Crystal record: IrCo2Ni2Al5 (R3m)

The starting structure is that of NiAl (Pm-3m), with 1/5 of the Ni replaced by Ir and 2/5 of the Ni replaced by Co in one ordered arrangement.

We optimised the atoms and lattice with plane-wave PBEsol in VASP, keeping the symmetry. We then ran revTPSS (VASP) on the result. For comparison we relaxed it with the machine-learned potential SevenNet-l3i5.

Computing times, on virtual CPUs of a shared server
Method | k-points | Work | Runs | Total CPU time
PBEsol (VASP) | 5×5×5 or 9×9×9 | 3 cells of 10 to 40 atoms, relaxed | 22 | 14 h
SevenNet-l3i5 | n/a | 3 cells of 10 to 40 atoms, relaxed, some with phonons and elastic constants | 107 | 5.8 min
This crystal was computed as one of a series. A total includes any relaxation, mostly from another method's geometry, and further runs for band edges, spin states, other properties or references, whose cells and meshes can differ.

The density of states is a broadened average over interpolated bands, and can be 20% or more from the value at the Fermi level itself. The spins were started parallel, and another order may lie lower.

Trigonal, R3m (No. 160, hexagonal axes), with a = 4.077 Å, c = 24.988 Å
Al 3a (0, 0, 0.7002), 3a (0, 0, 0.3025), 3a (0, 0, 0.9023), 3a (0, 0, 0.4970), 3a (0, 0, 0.0979)
Co 3a (0, 0, 0.0003), 3a (0, 0, 0.7997)
Ni 3a (0, 0, 0.6003), 3a (0, 0, 0.3998)
Ir 3a (0, 0, 0.2000)

At 0 K, SevenNet-l3i5 finds no imaginary vibration in a supercell of 40 atoms.

Formation energy (eV/atom): PBEsol gives −0.681, SevenNet-l3i5 gives −0.722
Bulk modulus (GPa): SevenNet-l3i5 gives 179
Density of states within 0.4 eV of E_F (states/eV per atom): PBEsol gives 0.53, revTPSS gives 0.40